Relaxed structures: SnSi4Ge4C

In SnSi4Ge4C, a fraction x of the Sn atoms was replaced by Pb. Every composition used one cell of 20 atoms with 2 of these sites, and the atoms and the lattice relaxed.

SnSi4Ge4C (P1), relaxed in PBEsol (doubtful: the k-mesh, or the interpolation on it, may be too coarse):
20
Lattice="-5.4114 3.7864 0.0017 5.4109 3.7857 0.0013 2.646 -1.897 -9.6549" pbc="T T T"
Ge 1.364 1.889 -7.876
Ge 6.775 1.888 -7.877
Si 2.778 -0.006 -7.811
Si 2.778 3.78 -7.81
Si 0.075 1.893 -5.87
Si 5.486 1.892 -5.87
Ge -1.333 3.789 -5.825
Ge 4.078 3.789 -5.826
Ge 1.044 1.887 -3.703
Ge 1.044 5.673 -3.701
Sn -2.629 3.779 -3.542
Sn 2.783 3.778 -3.542
Si -0.396 1.884 -1.8
Si -0.396 5.67 -1.799
C -1.337 3.795 -1.729
C 4.074 3.794 -1.73
Si -2.561 3.79 -0.271
Si 2.85 3.79 -0.272
Ge 1.402 1.895 -0.178
Ge 1.402 5.681 -0.176

SnSi4Ge4C (P1), relaxed in r2SCAN:
20
Lattice="-5.4241 3.8036 0 5.4219 3.8005 0.0023 2.6499 -1.9047 -9.6639" pbc="T T T"
Ge 1.365 1.898 -7.874
Ge 6.788 1.897 -7.873
Si 2.773 -0.004 -7.813
Si 2.772 3.798 -7.812
Si 0.061 1.9 -5.874
Si 5.484 1.898 -5.873
Ge -1.337 3.803 -5.838
Ge 4.086 3.801 -5.837
Ge 1.056 1.896 -3.719
Ge 1.055 5.698 -3.717
Sn -2.643 3.798 -3.559
Sn 2.78 3.796 -3.558
Si -0.371 1.892 -1.81
Si -0.372 5.694 -1.808
C -1.353 3.811 -1.734
C 4.07 3.809 -1.733
Si -2.569 3.806 -0.264
Si 2.854 3.805 -0.263
Ge 1.406 1.903 -0.163
Ge 1.405 5.705 -0.162

SnSi4Ge4C (P1), relaxed in HSE06:
20
Lattice="-5.4251 3.7954 -0.0008 5.4247 3.7949 0.001 2.6508 -1.8979 -9.6665" pbc="T T T"
Ge 1.365 1.897 -7.883
Ge 6.79 1.897 -7.882
Si 2.778 0 -7.816
Si 2.778 3.795 -7.816
Si 0.066 1.896 -5.878
Si 5.491 1.896 -5.877
Ge -1.338 3.794 -5.835
Ge 4.087 3.794 -5.834
Ge 1.054 1.899 -3.716
Ge 1.053 5.694 -3.716
Sn -2.636 3.797 -3.551
Sn 2.789 3.796 -3.55
Si -0.384 1.899 -1.809
Si -0.384 5.694 -1.809
C -1.349 3.794 -1.738
C 4.076 3.794 -1.737
Si -2.566 3.795 -0.271
Si 2.859 3.794 -0.271
Ge 1.405 1.897 -0.171
Ge 1.405 5.692 -0.171

SnSi4Ge4C (P1), relaxed in PBE0:
20
Lattice="-5.4215 3.7934 -0.0013 5.4216 3.7935 0.0008 2.6488 -1.8961 -9.6598" pbc="T T T"
Ge 1.364 1.896 -7.877
Ge 6.786 1.896 -7.876
Si 2.775 -0.001 -7.81
Si 2.775 3.793 -7.81
Si 0.065 1.898 -5.874
Si 5.486 1.898 -5.873
Ge -1.337 3.795 -5.831
Ge 4.084 3.795 -5.83
Ge 1.055 1.901 -3.715
Ge 1.055 5.694 -3.715
Sn -2.635 3.798 -3.55
Sn 2.787 3.798 -3.549
Si -0.38 1.897 -1.809
Si -0.38 5.691 -1.809
C -1.349 3.788 -1.738
C 4.073 3.789 -1.737
Si -2.564 3.792 -0.271
Si 2.857 3.792 -0.27
Ge 1.404 1.896 -0.169
Ge 1.404 5.689 -0.169

SnPbSi8Ge8C2 (P1), relaxed in r2SCAN:
20
Lattice="-5.4517 3.8093 -0.0013 5.4478 3.8035 0.0054 2.6594 -1.9098 -9.7022" pbc="T T T"
Ge 1.374 1.899 -7.91
Ge 6.825 1.896 -7.89
Si 2.78 3.802 -7.876
Si 2.786 -0.005 -7.843
Si 0.057 1.905 -5.911
Si 5.51 1.9 -5.897
Ge -1.345 3.811 -5.865
Ge 4.12 3.805 -5.927
Ge 1.011 1.825 -3.735
Ge 1.017 5.754 -3.727
Sn -2.639 3.795 -3.569
Pb 2.77 3.785 -3.596
Si -0.373 1.863 -1.793
Si -0.38 5.722 -1.798
C -1.361 3.832 -1.733
C 4.122 3.811 -1.668
Si -2.58 3.817 -0.263
Ge 1.421 1.908 -0.155
Si 2.871 3.812 -0.237
Ge 1.422 5.713 -0.176

SnPbSi8Ge8C2 (P1), relaxed in HSE06:
20
Lattice="-5.4441 3.8067 -0.0033 5.4441 3.8065 0.0042 2.6551 -1.9044 -9.6988" pbc="T T T"
Ge 1.37 1.902 -7.912
Ge 6.816 1.904 -7.893
Si 2.778 3.806 -7.869
Si 2.785 0 -7.838
Si 0.059 1.903 -5.907
Si 5.504 1.9 -5.896
Ge -1.344 3.805 -5.856
Ge 4.114 3.804 -5.91
Ge 1.024 1.85 -3.732
Ge 1.023 5.766 -3.729
Sn -2.638 3.807 -3.563
Pb 2.77 3.809 -3.587
Si -0.375 1.882 -1.799
Si -0.378 5.73 -1.803
C -1.358 3.806 -1.742
C 4.116 3.802 -1.683
Si -2.573 3.806 -0.272
Ge 1.419 1.905 -0.159
Si 2.874 3.807 -0.246
Ge 1.42 5.708 -0.178

SnPbSi8Ge8C2 (P1), relaxed in PBE0:
20
Lattice="-5.4412 3.8029 -0.0033 5.4411 3.8026 0.0041 2.6537 -1.9024 -9.6905" pbc="T T T"
Ge 1.37 1.9 -7.905
Ge 6.812 1.901 -7.887
Si 2.777 3.802 -7.861
Si 2.783 -0.001 -7.831
Si 0.06 1.901 -5.902
Si 5.502 1.898 -5.891
Ge -1.343 3.801 -5.851
Ge 4.111 3.8 -5.905
Ge 1.024 1.847 -3.728
Ge 1.023 5.761 -3.726
Sn -2.634 3.804 -3.561
Pb 2.769 3.805 -3.586
Si -0.376 1.882 -1.797
Si -0.378 5.725 -1.801
C -1.357 3.802 -1.741
C 4.112 3.799 -1.684
Si -2.572 3.802 -0.271
Ge 1.417 1.903 -0.159
Si 2.872 3.803 -0.246
Ge 1.419 5.702 -0.177

PbSi4Ge4C (P1), relaxed in PBEsol (doubtful: the k-mesh, or the interpolation on it, may be too coarse):
20
Lattice="-5.4838 3.7849 -0.0037 5.4781 3.7766 0.0019 2.6761 -1.89 -9.7298" pbc="T T T"
Si 2.813 -0.007 -7.917
Ge 1.392 1.884 -7.936
Ge 6.873 1.879 -7.933
Si 2.81 3.774 -7.918
Ge -1.333 3.779 -5.96
Ge 4.148 3.775 -5.957
Si 0.081 1.886 -5.937
Si 5.562 1.882 -5.934
Ge 0.948 1.908 -3.72
Ge 0.945 5.689 -3.721
Pb -2.648 3.804 -3.596
Pb 2.833 3.8 -3.593
Si -0.428 1.882 -1.757
Si -0.431 5.662 -1.758
C -1.323 3.782 -1.664
C 4.158 3.778 -1.661
Ge 1.437 1.886 -0.197
Si -2.591 3.783 -0.249
Si 2.89 3.778 -0.246
Ge 1.434 5.666 -0.198

PbSi4Ge4C (P1), relaxed in r2SCAN:
20
Lattice="-5.4793 3.8047 -0.0035 5.4818 3.8082 0.0105 2.6663 -1.9113 -9.7434" pbc="T T T"
Si 2.794 -0.002 -7.911
Ge 1.385 1.902 -7.932
Ge 6.865 1.903 -7.925
Si 2.796 3.804 -7.907
Ge -1.337 3.813 -5.962
Ge 4.144 3.815 -5.955
Si 0.057 1.908 -5.94
Si 5.538 1.91 -5.933
Ge 0.973 1.859 -3.745
Ge 0.974 5.665 -3.741
Pb -2.669 3.756 -3.61
Pb 2.812 3.758 -3.603
Si -0.38 1.903 -1.782
Si -0.379 5.71 -1.779
C -1.331 3.825 -1.669
C 4.149 3.827 -1.662
Ge 1.44 1.919 -0.171
Si -2.587 3.822 -0.239
Si 2.893 3.824 -0.232
Ge 1.441 5.725 -0.167

PbSi4Ge4C (P1), relaxed in HSE06:
20
Lattice="-5.4688 3.8144 -0.0094 5.4626 3.8052 0.0012 2.6644 -1.8965 -9.7295" pbc="T T T"
Si 2.79 -0.003 -7.897
Ge 1.378 1.901 -7.932
Ge 6.844 1.896 -7.927
Si 2.787 3.806 -7.901
Si 0.057 1.893 -5.933
Si 5.523 1.888 -5.928
Ge -1.339 3.796 -5.944
Ge 4.127 3.792 -5.939
Ge 0.984 1.976 -3.743
Ge 0.98 5.786 -3.747
Pb -2.666 3.891 -3.603
Pb 2.8 3.886 -3.597
Si -0.383 1.897 -1.792
Si -0.386 5.707 -1.796
C -1.336 3.787 -1.689
C 4.13 3.783 -1.684
Si -2.583 3.789 -0.255
Ge 1.431 1.881 -0.177
Si 2.883 3.784 -0.25
Ge 1.428 5.691 -0.181
